Relaxed structures: KLaSiS4

One point defect at a time was put into KLaSiS4: K-on-La antisite; H interstitial. The perfect cell has 28 atoms. Its lattice was held, and the atoms relaxed.

KLaSiS4 (P21), relaxed in r2SCAN:
{"group": "P2_1", "cell": {"a": 6.623, "b": 6.684, "c": 8.703, "beta": 107.15}, "sites": [["K", "2a", 0.2249, 0.4985, 0.4331], ["La", "2a", 0.2681, 0.5143, 0.9479], ["S", "2a", 0.0907, 0.9884, 0.3379], ["S", "2a", 0.1047, 0.9585, 0.9392], ["S", "2a", 0.4778, 0.249, 0.2192], ["S", "2a", 0.4916, 0.2518, 0.7679], ["Si", "2a", 0.2849, 0.989, 0.1859]]}

KLaSiS4 (P21), relaxed in PBEsol:
{"group": "P2_1", "cell": {"a": 6.518, "b": 6.571, "c": 8.67, "beta": 107.31}, "sites": [["K", "2a", 0.226, 0.4984, 0.433], ["La", "2a", 0.2684, 0.5133, 0.9485], ["S", "2a", 0.0904, 0.9884, 0.3389], ["S", "2a", 0.1054, 0.9586, 0.9372], ["S", "2a", 0.4841, 0.2536, 0.2206], ["S", "2a", 0.4851, 0.2478, 0.768], ["Si", "2a", 0.2871, 0.9893, 0.1861]]}

KLaSiS4 (P21), relaxed in r2SCAN+D3(BJ)-ATM:
{"group": "P2_1", "cell": {"a": 6.577, "b": 6.62, "c": 8.607, "beta": 107.51}, "sites": [["K", "2a", 0.222, 0.498, 0.4325], ["La", "2a", 0.2678, 0.5108, 0.9477], ["S", "2a", 0.0933, 0.9887, 0.3425], ["S", "2a", 0.1071, 0.9642, 0.9385], ["S", "2a", 0.4849, 0.2498, 0.225], ["S", "2a", 0.4891, 0.2485, 0.7648], ["Si", "2a", 0.2882, 0.9895, 0.1895]]}

A neutral K-on-La antisite in KLaSiS4 (P21), 28-atom cell, spin-polarized, relaxed in r2SCAN:
28
Lattice="4.0458 0 8.3217 -6.6227 6.6841 -0.0085 -6.6227 -6.6841 -0.0085" pbc="T T T"
La -8.557 -3.4 0.35
S -7.576 -0.481 0.411
La -8.559 3.586 0.383
S -0.969 -0.111 0.469
Si -5.22 -3.462 1.591
Si -5.213 3.369 1.625
S -4.001 -1.765 1.973
S -10.534 -1.656 2
S -10.434 1.654 1.969
S -3.882 1.775 2.04
S -6.945 -3.494 2.777
S -6.948 3.344 2.798
K -6.26 -0.003 3.526
K 0.321 -0.004 3.661
K -2.838 -3.362 4.717
K -2.803 3.279 4.775
S -2.49 -0.143 5.38
S -8.81 -0.036 5.512
S -5.153 4.97 6.215
S -5.083 -4.988 6.261
S -5.475 -1.72 6.314
S -5.236 1.613 6.557
Si -4.091 -0.166 6.71
Si 2.668 -0.038 6.677
S -1.69 -3.69 7.858
K -0.63 0.116 7.851
S -1.685 3.472 7.888
La -7.324 -0.014 7.969

A neutral K-on-La antisite in KLaSiS4 (P21), 28-atom cell, spin-polarized, relaxed in PBEsol:
28
Lattice="3.9544 0 8.2698 -6.5175 6.5711 0.0131 -6.5175 -6.5711 0.0131" pbc="T T T"
La -8.44 -3.209 0.38
S -7.665 -0.239 0.444
La -8.423 3.361 0.384
S -0.854 -0.238 0.534
Si -5.153 -3.405 1.601
Si -5.138 3.302 1.655
S -3.859 -1.755 1.947
S -10.268 1.594 2.036
S -3.755 1.723 1.989
S -10.366 -1.615 2.1
S -6.871 -3.368 2.796
S -6.877 3.195 2.807
K -6.146 -0.022 3.494
K 0.29 -0.002 3.683
K -2.813 -3.275 4.727
K -2.782 3.218 4.76
S -2.46 -0.051 5.275
S -8.637 -0.05 5.553
S -5.388 -1.714 6.24
S -5.108 4.844 6.249
S -5.026 -4.905 6.353
S -5.286 1.645 6.375
Si -4.041 -0.085 6.616
Si 2.656 -0.073 6.709
S -1.723 -3.67 7.823
K -0.742 0.027 7.802
S -1.642 3.472 7.846
La -7.125 -0.034 7.978

A neutral K-on-La antisite in KLaSiS4 (P21), 28-atom cell, spin-polarized, relaxed in r2SCAN+D3(BJ)-ATM:
28
Lattice="3.997 0 8.2027 -6.5768 6.6203 0.0081 -6.5768 -6.6203 0.0081" pbc="T T T"
La -8.495 -3.343 0.374
S -7.589 -0.375 0.441
La -8.501 3.495 0.395
S -0.945 -0.115 0.48
Si -5.175 -3.415 1.611
Si -5.175 3.313 1.642
S -10.456 -1.651 2.041
S -3.932 -1.739 1.994
S -10.361 1.625 2.007
S -3.832 1.726 2.039
S -6.896 -3.428 2.796
S -6.905 3.278 2.811
K -6.252 -0.01 3.472
K 0.276 -0.009 3.593
K -2.803 -3.338 4.692
K -2.779 3.254 4.732
S -2.479 -0.11 5.267
S -8.764 -0.043 5.435
S -5.162 4.914 6.135
S -5.098 -4.942 6.183
S -5.435 -1.717 6.202
S -5.262 1.618 6.385
Si -4.077 -0.134 6.599
Si 2.635 -0.042 6.574
S -1.682 -3.628 7.758
K -0.676 0.077 7.753
S -1.679 3.424 7.782
La -7.271 -0.024 7.879

A neutral H interstitial in KLaSiS4 (P21), 28-atom cell, relaxed in r2SCAN:
29
Lattice="4.0458 0 8.3217 -6.6227 6.6841 -0.0085 -6.6227 -6.6841 -0.0085" pbc="T T T"
La -8.452 -3.266 0.401
La -8.473 3.465 0.429
S -7.386 -0.196 0.511
S -0.824 -0.155 0.489
Si -5.15 3.299 1.508
Si -5.145 -3.372 1.577
S -10.563 -1.645 1.727
S -10.436 1.681 1.876
S -3.909 -1.677 1.974
S -3.797 1.719 1.97
S -6.849 -3.414 2.809
S -6.815 3.346 2.794
K 0.539 -0.002 3.548
K -6.198 0.039 3.608
K -3.041 3.657 4.573
K -2.922 -3.55 4.666
S -8.905 0.006 5.461
S -2.23 0.026 5.498
H -1.918 1.306 5.807
S -5.198 -1.643 6.323
S 1.334 -1.64 6.404
S -5.123 1.732 6.441
S 1.414 1.687 6.476
Si -4.016 -0.002 6.849
Si 2.659 -0.012 6.753
S -1.616 -3.446 7.817
La -7.272 0.144 7.841
S -1.68 3.089 7.777
La -0.512 0.032 8.045

A neutral H interstitial in KLaSiS4 (P21), 28-atom cell, relaxed in PBEsol:
29
Lattice="3.9544 0 8.2698 -6.5175 6.5711 0.0131 -6.5175 -6.5711 0.0131" pbc="T T T"
La -8.308 -3.215 0.405
La -8.349 3.387 0.441
S -7.269 -0.19 0.545
S -0.837 -0.162 0.489
Si -5.056 3.23 1.494
Si -5.051 -3.322 1.588
S -10.363 -1.603 1.743
S -10.245 1.605 1.89
S -3.697 1.65 1.944
S -3.801 -1.638 2.004
S -6.758 -3.362 2.814
S -6.715 3.274 2.789
K 0.503 -0.004 3.514
K -6.112 0.028 3.597
K -3.025 3.549 4.545
K -2.9 -3.502 4.649
S -8.781 -0.004 5.437
S -2.194 0.179 5.51
H -1.889 1.399 6.106
S 1.256 -1.656 6.345
S -5.151 -1.641 6.288
S -5.139 1.728 6.427
S 1.322 1.678 6.426
Si 2.576 -0.019 6.691
Si -3.982 0.015 6.822
S -1.674 3.058 7.697
S -1.588 -3.372 7.765
La -7.192 0.115 7.813
La -0.515 -0.017 8.006

A neutral H interstitial in KLaSiS4 (P21), 28-atom cell, relaxed in r2SCAN+D3(BJ)-ATM (doubtful: this method may have relaxed the cell to another structure than the given one):
29
Lattice="3.997 0 8.2027 -6.5768 6.6203 0.0081 -6.5768 -6.6203 0.0081" pbc="T T T"
La -8.413 -3.454 0.419
La -8.417 3.245 0.438
S -0.858 0.118 0.474
S -7.324 0.23 0.52
Si -5.105 3.312 1.52
Si -5.119 -3.324 1.591
S -10.341 -1.685 1.844
S -10.476 1.578 1.809
S -3.888 1.612 1.909
S -3.778 -1.734 2.065
S -6.816 -3.362 2.826
S -6.769 3.365 2.798
K 0.501 -0.053 3.491
K -6.197 -0.045 3.564
K -3.007 3.499 4.55
K -2.869 -3.562 4.617
S -8.871 -0.006 5.359
S -2.231 0.173 5.405
H -1.812 1.366 5.905
S -5.019 -1.695 6.281
S 1.257 1.607 6.278
S -5.298 1.653 6.277
S -5.19 4.904 6.328
Si 2.602 -0.004 6.607
Si -4.01 0.075 6.743
S -1.648 3.451 7.649
S -1.652 -3.104 7.724
La -7.254 -0.14 7.739
La -0.515 -0.204 7.938
